Tetragonal PbHf2W2S6 from first principles

This crystal was modelled from BaHf2W2S6 (P4/mmm; itself made from BaNb4O6 by substitution) by replacing Ba by Pb.

The geometry is from PBEsol (VASP, 450 eV cutoff) under symmetry constraints. Single-point runs followed with rSCAN (VASP). Values from the machine-learned potential PET-OMAD-S follow a separate relaxation.

Computing times, on virtual CPUs of a shared server
Method | k-points | One run
PBEsol (VASP) | 6×6×3 | 5.6 min on 1 CPU
rSCAN (VASP) | 6×6×3 | 6.4 min on 2 CPUs
PET-OMAD-S | n/a | under 1 s on 1 CPU
One run is the wall time to compute the 11-atom cell from scratch, at fixed geometry with those k-points, plus any analysis of its bands, orbitals and charges, which differs between methods.

A machine-learned potential finds that this structure, once disturbed, distorts and gains at least 102 meV per atom. The density of states is a broadened average over interpolated bands, and can be 20% or more from the value at the Fermi level itself. The formation energy's elemental references include the S8 molecule.

data_PbHf2W2S6
_symmetry_space_group_name_H-M 'P4/mmm'
_symmetry_Int_Tables_number 123
_cell_length_a 4.786
_cell_length_b 4.786
_cell_length_c 9.215
_cell_angle_alpha 90
_cell_angle_beta 90
_cell_angle_gamma 90
loop_
_atom_site_label
_atom_site_fract_x
_atom_site_fract_y
_atom_site_fract_z
S1 0.5 0.5 0
S2 0 0.5 0.2386
S3 0 0 0.5
Pb1 0 0 0
Hf1 0.5 0.5 0.2887
W1 0 0.5 0.5

Formation energy (eV/atom): PBEsol gives −0.713, PET-OMAD-S gives −0.723
Volume per atom (Å³): PBEsol gives 19.19, PET-OMAD-S gives 19.07
Bulk modulus (GPa): PET-OMAD-S gives 103
Density of states within 0.4 eV of E_F (states/eV per atom): PBEsol gives 0.34, rSCAN gives 0.28

It has no band gap in PBEsol, and the states at the Fermi level are mainly W d.

At 0 K, PET-OMAD-S finds it unstable, with imaginary vibration at the zone centre (down to 71i cm⁻¹).